Relaxed structures: AgCu2Sn

Biaxial strain was applied to AgCu2Sn in the (100) plane. Positive strain is tensile. Indices refer to the conventional cell of the ordered crystal (Amm2). On the hexagonal axes of the simpler crystal in which Cu and Ag aren't told apart, (100) is of the type {0001}. The atoms and the rest of the lattice relaxed, so that the only stress is the imposed one.

AgCu2Sn (Amm2), relaxed in optB88-vdW (SIESTA):
{"group": "Amm2", "cell": {"a": 4.431, "b": 5.765, "c": 10.252}, "sites": [["Ag", "4e", 0.5, 0.2424, 0.9252], ["Cu", "2a", 0, 0, 0.8444], ["Cu", "2b", 0.5, 0, 0.154], ["Cu", "4d", 0, 0.2247, 0.0801], ["Sn", "2a", 0, 0, 0.3207], ["Sn", "2b", 0.5, 0, 0.6702]]}

AgCu2Sn (Amm2), -1.5% biaxial strain in the (100) plane, relaxed in PBEsol (Quantum ESPRESSO) (doubtful):
{"group": "Amm2", "cell": {"a": 4.442, "b": 5.575, "c": 9.801}, "sites": [["Ag", "4e", 0.5, 0.2436, 0.9233], ["Cu", "2a", 0, 0, 0.8366], ["Cu", "2b", 0.5, 0, 0.1599], ["Cu", "4d", 0, 0.2341, 0.082], ["Sn", "2a", 0, 0, 0.324], ["Sn", "2b", 0.5, 0, 0.669]]}

AgCu2Sn (Amm2), -1.5% biaxial strain in the (100) plane, relaxed in optB88-vdW (SIESTA):
{"group": "Amm2", "cell": {"a": 4.5, "b": 5.679, "c": 10.1}, "sites": [["Ag", "4e", 0.5, 0.243, 0.9246], ["Cu", "2a", 0, 0, 0.8439], ["Cu", "2b", 0.5, 0, 0.1563], ["Cu", "4d", 0, 0.2283, 0.0793], ["Sn", "2a", 0, 0, 0.3215], ["Sn", "2b", 0.5, 0, 0.6705]]}

AgCu2Sn (Amm2), -0.75% biaxial strain in the (100) plane, relaxed in PBEsol (Quantum ESPRESSO) (doubtful):
{"group": "Amm2", "cell": {"a": 4.406, "b": 5.617, "c": 9.876}, "sites": [["Ag", "4e", 0.5, 0.2432, 0.9235], ["Cu", "2a", 0, 0, 0.8365], ["Cu", "2b", 0.5, 0, 0.159], ["Cu", "4d", 0, 0.2323, 0.0825], ["Sn", "2a", 0, 0, 0.3236], ["Sn", "2b", 0.5, 0, 0.6688]]}

AgCu2Sn (Amm2), -0.75% biaxial strain in the (100) plane, relaxed in optB88-vdW (SIESTA):
{"group": "Amm2", "cell": {"a": 4.463, "b": 5.722, "c": 10.176}, "sites": [["Ag", "4e", 0.5, 0.2427, 0.9249], ["Cu", "2a", 0, 0, 0.8442], ["Cu", "2b", 0.5, 0, 0.1551], ["Cu", "4d", 0, 0.2261, 0.0797], ["Sn", "2a", 0, 0, 0.3213], ["Sn", "2b", 0.5, 0, 0.6704]]}

AgCu2Sn (Amm2), +0.75% biaxial strain in the (100) plane, relaxed in PBEsol (Quantum ESPRESSO) (doubtful):
{"group": "Amm2", "cell": {"a": 4.331, "b": 5.702, "c": 10.025}, "sites": [["Ag", "4e", 0.5, 0.2422, 0.9242], ["Cu", "2a", 0, 0, 0.8363], ["Cu", "2b", 0.5, 0, 0.157], ["Cu", "4d", 0, 0.2289, 0.0837], ["Sn", "2a", 0, 0, 0.3226], ["Sn", "2b", 0.5, 0, 0.6684]]}

AgCu2Sn (Amm2), +0.75% biaxial strain in the (100) plane, relaxed in optB88-vdW (SIESTA):
{"group": "Amm2", "cell": {"a": 4.398, "b": 5.809, "c": 10.33}, "sites": [["Ag", "4e", 0.5, 0.242, 0.9256], ["Cu", "2a", 0, 0, 0.8448], ["Cu", "2b", 0.5, 0, 0.1528], ["Cu", "4d", 0, 0.223, 0.0804], ["Sn", "2a", 0, 0, 0.3202], ["Sn", "2b", 0.5, 0, 0.6702]]}

AgCu2Sn (Amm2), +1.5% biaxial strain in the (100) plane, relaxed in PBEsol (Quantum ESPRESSO) (doubtful):
{"group": "Amm2", "cell": {"a": 4.296, "b": 5.745, "c": 10.1}, "sites": [["Ag", "4e", 0.5, 0.2416, 0.9245], ["Cu", "2a", 0, 0, 0.8361], ["Cu", "2b", 0.5, 0, 0.156], ["Cu", "4d", 0, 0.2273, 0.0844], ["Sn", "2a", 0, 0, 0.3223], ["Sn", "2b", 0.5, 0, 0.668]]}

AgCu2Sn (Amm2), +1.5% biaxial strain in the (100) plane, relaxed in optB88-vdW (SIESTA):
{"group": "Amm2", "cell": {"a": 4.365, "b": 5.852, "c": 10.407}, "sites": [["Ag", "4e", 0.5, 0.2416, 0.9259], ["Cu", "2a", 0, 0, 0.8453], ["Cu", "2b", 0.5, 0, 0.1514], ["Cu", "4d", 0, 0.2216, 0.0808], ["Sn", "2a", 0, 0, 0.3196], ["Sn", "2b", 0.5, 0, 0.6701]]}

AgCu2Sn (Amm2), +1.5% biaxial strain in the (100) plane, other dimensions held, relaxed in PBEsol (Quantum ESPRESSO) (doubtful):
{"group": "Amm2", "cell": {"a": 4.371, "b": 5.745, "c": 10.1}, "sites": [["Ag", "4e", 0.5, 0.2421, 0.9243], ["Cu", "2a", 0, 0, 0.8371], ["Cu", "2b", 0.5, 0, 0.1565], ["Cu", "4d", 0, 0.2269, 0.0834], ["Sn", "2a", 0, 0, 0.3225], ["Sn", "2b", 0.5, 0, 0.6685]]}

AgCu2Sn (Amm2), +1.5% biaxial strain in the (100) plane, other dimensions held, relaxed in optB88-vdW (SIESTA):
{"group": "Amm2", "cell": {"a": 4.431, "b": 5.852, "c": 10.407}, "sites": [["Ag", "4e", 0.5, 0.2419, 0.9258], ["Cu", "2a", 0, 0, 0.8469], ["Cu", "2b", 0.5, 0, 0.1514], ["Cu", "4d", 0, 0.2214, 0.08], ["Sn", "2a", 0, 0, 0.3197], ["Sn", "2b", 0.5, 0, 0.6704]]}
